Relaxed structures: Cs2TlIrCl6

In Cs2TlIrCl6, every Tl atom was replaced by Rb or Ag. Each began in the structure of Cs2TlIrCl6, and the atoms and the lattice relaxed within its symmetry.

Cs2TlIrCl6 (Fm-3m), relaxed in PBEsol (VASP):
{"group": "Fm-3m", "cell": {"a": 10.565}, "sites": [["Cl", "24e", 0, 0, 0.2783], ["Cs", "8c", 0.25, 0.25, 0.25], ["Ir", "4b", 0, 0, 0.5], ["Tl", "4a", 0, 0, 0]]}

Cs2TlIrCl6 (Fm-3m), relaxed in r2SCAN (VASP):
{"group": "Fm-3m", "cell": {"a": 10.712}, "sites": [["Cl", "24e", 0, 0, 0.2792], ["Cs", "8c", 0.25, 0.25, 0.25], ["Ir", "4b", 0, 0, 0.5], ["Tl", "4a", 0, 0, 0]]}

Cs2TlIrCl6 (Fm-3m), relaxed in LDA (Quantum ESPRESSO):
{"group": "Fm-3m", "cell": {"a": 10.345}, "sites": [["Cl", "24e", 0, 0, 0.2758], ["Cs", "8c", 0.25, 0.25, 0.25], ["Ir", "4b", 0, 0, 0.5], ["Tl", "4a", 0, 0, 0]]}

Cs2TlIrCl6 (Fm-3m), relaxed in vdW-DF3-opt2 (Quantum ESPRESSO):
{"group": "Fm-3m", "cell": {"a": 10.615}, "sites": [["Cl", "24e", 0, 0, 0.2777], ["Cs", "8c", 0.25, 0.25, 0.25], ["Ir", "4b", 0, 0, 0.5], ["Tl", "4a", 0, 0, 0]]}

Cs2TlIrCl6 (Fm-3m), relaxed in vdW-DF-cx (SIESTA):
{"group": "Fm-3m", "cell": {"a": 10.526}, "sites": [["Cl", "24e", 0, 0, 0.2765], ["Cs", "8c", 0.25, 0.25, 0.25], ["Ir", "4b", 0, 0, 0.5], ["Tl", "4a", 0, 0, 0]]}

Cs2RbIrCl6 (Fm-3m), relaxed in PBEsol (VASP):
{"group": "Fm-3m", "cell": {"a": 10.717}, "sites": [["Cl", "24e", 0, 0, 0.2822], ["Cs", "8c", 0.25, 0.25, 0.25], ["Ir", "4b", 0, 0, 0.5], ["Rb", "4a", 0, 0, 0]]}

Cs2RbIrCl6 (Fm-3m), relaxed in r2SCAN (VASP):
{"group": "Fm-3m", "cell": {"a": 10.839}, "sites": [["Cl", "24e", 0, 0, 0.2824], ["Cs", "8c", 0.25, 0.25, 0.25], ["Ir", "4b", 0, 0, 0.5], ["Rb", "4a", 0, 0, 0]]}

Cs2RbIrCl6 (Fm-3m), relaxed in vdW-DF3-opt2 (Quantum ESPRESSO):
{"group": "Fm-3m", "cell": {"a": 10.721}, "sites": [["Cl", "24e", 0, 0, 0.2806], ["Cs", "8c", 0.25, 0.25, 0.25], ["Ir", "4b", 0, 0, 0.5], ["Rb", "4a", 0, 0, 0]]}

Cs2RbIrCl6 (Fm-3m), relaxed in vdW-DF-cx (SIESTA):
{"group": "Fm-3m", "cell": {"a": 10.639}, "sites": [["Cl", "24e", 0, 0, 0.2797], ["Cs", "8c", 0.25, 0.25, 0.25], ["Ir", "4b", 0, 0, 0.5], ["Rb", "4a", 0, 0, 0]]}

Cs2AgIrCl6 (Fm-3m), relaxed in LDA (Quantum ESPRESSO):
{"group": "Fm-3m", "cell": {"a": 9.865}, "sites": [["Ag", "4a", 0, 0, 0], ["Cl", "24e", 0, 0, 0.2628], ["Cs", "8c", 0.25, 0.25, 0.25], ["Ir", "4b", 0, 0, 0.5]]}

Cs2AgIrCl6 (Fm-3m), relaxed in vdW-DF3-opt2 (Quantum ESPRESSO):
{"group": "Fm-3m", "cell": {"a": 10.124}, "sites": [["Ag", "4a", 0, 0, 0], ["Cl", "24e", 0, 0, 0.2649], ["Cs", "8c", 0.25, 0.25, 0.25], ["Ir", "4b", 0, 0, 0.5]]}

Cs2AgIrCl6 (Fm-3m), relaxed in vdW-DF-cx (SIESTA):
{"group": "Fm-3m", "cell": {"a": 10.052}, "sites": [["Ag", "4a", 0, 0, 0], ["Cl", "24e", 0, 0, 0.2641], ["Cs", "8c", 0.25, 0.25, 0.25], ["Ir", "4b", 0, 0, 0.5]]}
